Relaxed structures: Sb6Se2Te7

In Sb6Se2Te7, every Sb atom was replaced by Sc or Bi. Each began in the structure of Sb6Se2Te7, and the atoms and the lattice relaxed within its symmetry.

Sc6Se2Te7 (C2/m), relaxed in rev-vdW-DF2 (VASP):
{"group": "C2/m", "cell": {"a": 7.028, "b": 12.182, "c": 10.263, "beta": 102.52}, "sites": [["Sc", "4i", 0.0978, 0.5, 0.8105], ["Sc", "8j", 0.1099, 0.1625, 0.8066], ["Se", "4i", 0.233, 0, 0.6793], ["Te", "2a", 0, 0, 0], ["Te", "4g", 0, 0.3296, 0], ["Te", "8j", 0.2228, 0.3346, 0.6536]]}

Bi6Se2Te7 (C2/m), relaxed in r2SCAN+D3(BJ) (VASP):
{"group": "C2/m", "cell": {"a": 7.507, "b": 13.028, "c": 10.639, "beta": 102.98}, "sites": [["Bi", "4i", 0.0965, 0.5, 0.802], ["Bi", "8j", 0.1062, 0.1638, 0.7998], ["Se", "4i", 0.2243, 0, 0.6573], ["Te", "2a", 0, 0, 0], ["Te", "4g", 0, 0.3289, 0], ["Te", "8j", 0.2161, 0.3357, 0.6345]]}

Bi6Se2Te7 (C2/m), relaxed in rev-vdW-DF2 (VASP):
{"group": "C2/m", "cell": {"a": 7.561, "b": 13.113, "c": 10.469, "beta": 103.39}, "sites": [["Bi", "4i", 0.0947, 0.5, 0.7989], ["Bi", "8j", 0.105, 0.1637, 0.7956], ["Se", "4i", 0.2207, 0, 0.6475], ["Te", "2a", 0, 0, 0], ["Te", "4g", 0, 0.3284, 0], ["Te", "8j", 0.2129, 0.3362, 0.6259]]}
